Relaxed structures: Cu2HgSnS3Te

In Cu2HgSnS3Te, one S atom in 12 (site 2 of 2) was replaced by P, As or Se. All runs used one cell of 32 atoms, in which the atoms and the lattice relaxed.

Cu2HgSnS3Te (Cm), relaxed in r2SCAN:
{"group": "Cm", "cell": {"a": 8.133, "b": 8.128, "c": 6.917, "beta": 125.1}, "sites": [["Cu", "4b", 0.0007, 0.2234, 0.9999], ["Hg", "2a", 0.4902, 0, 0.4656], ["S", "2a", 0.3805, 0.5, 0.7538], ["S", "4b", 0.346, 0.2612, 0.1968], ["Sn", "2a", 0.4678, 0.5, 0.4672], ["Te", "2a", 0.3784, 0, 0.7743]]}

Cu2HgSnS3Te (Cm), relaxed in HSE06:
{"group": "Cm", "cell": {"a": 8.203, "b": 8.137, "c": 6.942, "beta": 125.34}, "sites": [["Cu", "4b", 0.0004, 0.2229, 0.9995], ["Hg", "2a", 0.4898, 0, 0.4681], ["S", "2a", 0.3756, 0.5, 0.7418], ["S", "4b", 0.3494, 0.2623, 0.2035], ["Sn", "2a", 0.4698, 0.5, 0.4676], ["Te", "2a", 0.3756, 0, 0.7709]]}

P substituting for S (site 2 of 2) in Cu2HgSnS3Te (Cm), 1 in 12, relaxed in r2SCAN:
32
Lattice="0.0171 8.1073 -0.0124 -8.0367 -4.0791 5.7009 8.2019 4.0623 5.6617" pbc="T T T"
Hg 2.112 8.363 2.529
Sn 1.939 3.991 2.584
Hg -1.875 4.051 2.648
Sn -2.076 0.004 2.669
S -3.939 -0.001 4.28
S 0.122 4.036 4.292
S 4.129 8.092 4.284
Te -4.024 4.021 4.386
Te 4.027 4.055 4.402
Te 0.051 8.056 4.409
Cu -7.999 -2.29 5.681
Cu -3.974 -1.812 5.677
Cu -4.011 1.793 5.713
Cu -7.979 2.211 5.715
Cu 0.081 2.212 5.666
Cu 0.116 5.823 5.703
Cu 4.161 6.295 5.677
Cu 4.168 9.91 5.656
P -5.991 -1.966 6.655
S 2.11 1.926 6.809
S -1.953 2.1 6.81
S -1.929 5.969 6.792
S 6.191 5.992 6.776
S 2.132 6.153 6.817
S 6.195 10.229 6.787
S -6 1.951 6.887
Hg -1.917 -0.02 8.328
Sn -2.07 4.039 8.348
Sn 2.036 8.1 8.337
Hg 2.211 4.031 8.351
S 0.162 8.057 9.929
Te 0.066 4.031 10.085

P substituting for S (site 2 of 2) in Cu2HgSnS3Te (Cm), 1 in 12, relaxed in PBEsol:
32
Lattice="0.0205 8.0347 -0.0109 -7.9488 -4.0451 5.6726 8.1055 4.0305 5.6256" pbc="T T T"
Cu 0.056 6.225 0.021
Hg 2.102 8.262 2.521
Sn 1.911 3.941 2.566
Hg -1.854 4.015 2.628
Sn -2.064 0.008 2.654
S -3.922 0.005 4.282
S 0.1 4.003 4.285
S 4.059 8.03 4.279
Te -3.969 3.989 4.39
Te 3.989 4.025 4.39
Te 0.064 7.993 4.4
Cu -3.908 -1.789 5.643
Cu 0.081 2.201 5.641
Cu 4.113 6.248 5.645
Cu 4.123 9.827 5.63
Cu -3.961 1.776 5.689
Cu 0.122 5.775 5.669
P -5.923 -1.978 6.6
S 2.087 1.936 6.749
S -1.896 5.943 6.733
S 6.118 5.97 6.716
S 6.126 10.121 6.729
S -5.929 1.948 6.839
S -1.929 2.066 6.754
S 2.112 6.083 6.758
Hg -1.896 -0.015 8.269
Sn -2.05 4.011 8.303
Hg 2.183 4.004 8.289
Sn 2.003 8.034 8.292
S 0.13 7.971 9.897
Te 0.078 3.983 10.053
Cu 0.174 1.734 11.272

P substituting for S (site 2 of 2) in Cu2HgSnS3Te (Cm), 1 in 12, relaxed in HSE06:
32
Lattice="0.0304 8.1166 0.0016 -8.1267 -4.0869 5.7001 8.2767 4.09 5.6511" pbc="T T T"
Hg 2.091 8.336 2.519
Sn 1.963 4.005 2.599
Sn -2.089 -0.005 2.668
Hg -1.913 4.046 2.669
S -3.97 0.002 4.214
S 0.121 4.063 4.237
S 4.18 8.133 4.21
Te -4.071 4.033 4.385
Te 4.054 4.082 4.385
Te 0.045 8.087 4.4
Cu -8.081 -2.313 5.696
Cu -4.018 -1.797 5.681
Cu -4.056 1.792 5.712
Cu -8.052 2.213 5.722
Cu 0.072 2.24 5.665
Cu 0.114 5.843 5.71
Cu 4.204 6.338 5.662
Cu 4.22 9.936 5.657
P -6.049 -1.949 6.676
S 2.125 1.934 6.839
S -1.945 5.972 6.847
S 6.251 6.009 6.802
S 6.266 10.267 6.822
S -6.059 1.943 6.913
S -1.976 2.12 6.852
S 2.156 6.188 6.85
Hg -1.965 -0.015 8.341
Hg 2.219 4.053 8.347
Sn 2.069 8.125 8.344
Sn -2.076 4.044 8.364
S 0.172 8.085 9.87
Te 0.071 4.044 10.077

As substituting for S (site 2 of 2) in Cu2HgSnS3Te (Cm), 1 in 12, relaxed in r2SCAN:
32
Lattice="0.0246 8.1359 -0.0054 -8.0591 -4.0958 5.7066 8.2249 4.0889 5.6746" pbc="T T T"
Sn 1.941 4.021 2.616
Hg 2.143 8.347 2.59
Sn -2.066 0.01 2.669
Hg -1.859 4.079 2.661
S -3.935 0.011 4.275
S 0.122 4.072 4.323
S 4.162 8.139 4.326
Te -4.029 4.021 4.386
Te 4.039 4.09 4.426
Te 0.049 8.103 4.442
Cu -3.865 -1.825 5.611
Cu -4.025 1.796 5.729
Cu -7.992 2.204 5.732
Cu 0.082 2.237 5.686
Cu 0.136 5.863 5.727
Cu 4.169 6.33 5.702
Cu 4.186 9.969 5.685
As -6.004 -1.999 6.612
S 2.115 1.947 6.827
S -1.962 2.121 6.826
S -1.906 5.996 6.816
S 6.193 6.037 6.803
S 2.145 6.186 6.842
S 6.223 10.284 6.812
S -6.013 1.955 6.907
Hg -1.952 -0.011 8.328
Sn -2.077 4.061 8.369
Hg 2.221 4.055 8.374
Sn 2.042 8.141 8.354
S 0.152 8.059 9.929
Te 0.068 4.047 10.103
Cu 0.086 1.753 11.289

As substituting for S (site 2 of 2) in Cu2HgSnS3Te (Cm), 1 in 12, relaxed in PBEsol:
32
Lattice="0.0298 8.0635 -0.0037 -7.9739 -4.0637 5.6773 8.131 4.0593 5.6374" pbc="T T T"
Cu 0.067 6.231 0.033
Hg -1.839 4.042 2.642
Sn 1.913 3.971 2.597
Hg 2.133 8.245 2.583
Sn -2.055 0.014 2.654
S -3.918 0.02 4.275
S 0.101 4.038 4.317
S 4.095 8.08 4.321
Te -3.976 3.99 4.39
Te 4.001 4.062 4.412
Te 0.064 8.04 4.434
Cu -3.802 -1.798 5.574
Cu -3.975 1.781 5.705
Cu 0.081 2.226 5.661
Cu 0.146 5.815 5.691
Cu 4.123 6.285 5.668
Cu 4.145 9.89 5.659
As -5.936 -2.013 6.551
S 6.121 6.017 6.743
S 2.091 1.958 6.766
S -1.938 2.086 6.768
S -1.867 5.97 6.757
S 2.129 6.118 6.783
S 6.156 10.177 6.753
S -5.944 1.95 6.858
Hg -1.934 -0.004 8.267
Sn -2.055 4.033 8.323
Hg 2.194 4.028 8.31
Sn 2.01 8.076 8.309
S 0.119 7.968 9.895
Te 0.082 3.997 10.072
Cu 0.061 1.713 11.217

As substituting for S (site 2 of 2) in Cu2HgSnS3Te (Cm), 1 in 12, relaxed in HSE06:
32
Lattice="0.0503 8.1562 0.0091 -8.1523 -4.1211 5.7065 8.2973 4.1349 5.6574" pbc="T T T"
Sn 1.973 4.047 2.631
Hg 2.106 8.354 2.573
Sn -2.082 0.003 2.664
Hg -1.89 4.086 2.687
S -3.964 0.013 4.206
S 4.21 8.199 4.238
S 0.129 4.101 4.268
Te -0.003 -0.018 4.425
Te -4.07 4.026 4.389
Te 4.069 4.127 4.409
Cu -3.899 -1.822 5.595
Cu -4.07 1.79 5.735
Cu -8.055 2.199 5.747
Cu 0.074 2.263 5.68
Cu 0.137 5.887 5.735
Cu 4.212 6.392 5.675
Cu 4.248 10.013 5.679
As -6.057 -1.983 6.611
S 6.257 6.078 6.826
S 6.303 10.349 6.842
S -6.068 1.946 6.941
S 2.128 1.958 6.854
S -1.98 2.139 6.87
S -1.919 5.998 6.881
S 2.174 6.232 6.873
Hg -2.001 -0.006 8.343
Sn -2.078 4.061 8.386
Hg 2.23 4.082 8.363
Sn 2.085 8.177 8.354
S 0.175 8.095 9.868
Te 0.081 4.066 10.1
Cu 0.071 1.756 11.279

Se substituting for S (site 2 of 2) in Cu2HgSnS3Te (Cm), 1 in 12, relaxed in r2SCAN:
32
Lattice="0.0046 8.1535 0.0055 -8.0704 -4.0774 5.6748 8.2517 4.0852 5.6751" pbc="T T T"
Cu 0.018 6.314 0.019
Sn -2.106 0.008 2.649
Hg -1.915 4.083 2.649
Sn 1.948 4.106 2.687
Hg 2.158 8.13 2.7
S -3.964 0.019 4.263
S 0.095 4.097 4.306
S 4.194 8.165 4.312
Te -0.008 0.008 4.418
Te -4.074 4.06 4.379
Te 4.08 4.096 4.413
Cu -3.849 -1.825 5.583
Cu -3.99 1.823 5.69
Cu 0.096 2.267 5.685
Cu 0.123 5.91 5.696
Cu 4.169 6.342 5.693
Cu 4.182 9.994 5.691
Se -6.027 -1.976 6.74
S -6.029 1.957 6.815
S 2.128 1.96 6.797
S -1.956 2.142 6.799
S -1.918 6.027 6.798
S 6.191 6.042 6.802
S 2.137 6.215 6.809
S 6.219 10.297 6.804
Hg -1.885 0.004 8.301
Sn -2.046 4.086 8.333
Hg 2.238 4.08 8.331
Sn 2.041 8.165 8.328
S 0.169 8.114 9.929
Te 0.084 4.08 10.061
Cu 0.053 1.793 11.248

Se substituting for S (site 2 of 2) in Cu2HgSnS3Te (Cm), 1 in 12, relaxed in PBEsol:
32
Lattice="0.0062 8.0895 0.0055 -7.9809 -4.047 5.6418 8.1539 4.0548 5.6332" pbc="T T T"
Cu 0.019 6.262 0.021
Sn -2.087 0.009 2.634
Hg -1.892 4.053 2.621
Sn 1.917 4.072 2.671
Hg 2.142 8.058 2.669
S -3.944 0.023 4.259
S 0.068 4.065 4.301
S 4.122 8.102 4.306
Te 0.007 0.009 4.409
Te -4.017 4.029 4.376
Te 4.044 4.066 4.401
Cu -3.806 -1.804 5.546
Cu 0.093 2.251 5.648
Cu -3.945 1.806 5.657
Cu 0.124 5.863 5.658
Cu 4.121 6.296 5.655
Cu 4.134 9.916 5.652
Se -5.957 -1.981 6.678
S 2.103 1.965 6.732
S -1.932 2.105 6.736
S -1.891 6.001 6.737
S 6.12 6.019 6.738
S 2.115 6.147 6.748
S 6.147 10.197 6.738
S -5.959 1.957 6.756
Hg -1.866 0.006 8.235
Hg 2.212 4.048 8.259
Sn -2.031 4.055 8.28
Sn 2.007 8.103 8.277
S 0.136 8.044 9.888
Te 0.094 4.044 10.015
Cu 0.051 1.775 11.177

Se substituting for S (site 2 of 2) in Cu2HgSnS3Te (Cm), 1 in 12, relaxed in HSE06:
32
Lattice="0.0046 8.1642 0.0054 -8.1384 -4.0829 5.6797 8.318 4.0905 5.6753" pbc="T T T"
Cu 0.018 6.326 0.018
Sn -2.112 0.008 2.653
Hg -1.948 4.09 2.665
Sn 1.978 4.111 2.69
Hg 2.159 8.148 2.705
S -3.992 0.017 4.201
S 0.101 4.103 4.241
S 4.235 8.173 4.241
Te -0.018 0.008 4.398
Te -4.12 4.065 4.365
Te 4.104 4.1 4.394
Cu -3.888 -1.823 5.589
Cu -4.028 1.822 5.692
Cu 0.092 2.271 5.683
Cu 0.117 5.915 5.697
Cu 4.204 6.352 5.691
Cu 4.214 10.002 5.687
Se -6.077 -1.967 6.772
S 2.144 1.95 6.838
S -1.975 2.154 6.842
S -1.939 6.026 6.843
S 6.245 6.04 6.842
S 2.154 6.231 6.847
S 6.27 10.321 6.844
S -6.08 1.952 6.861
Hg -1.91 0.006 8.323
Sn -2.048 4.091 8.34
Hg 2.241 4.085 8.345
Sn 2.072 8.173 8.333
S 0.181 8.127 9.868
Te 0.075 4.085 10.047
Cu 0.056 1.792 11.255
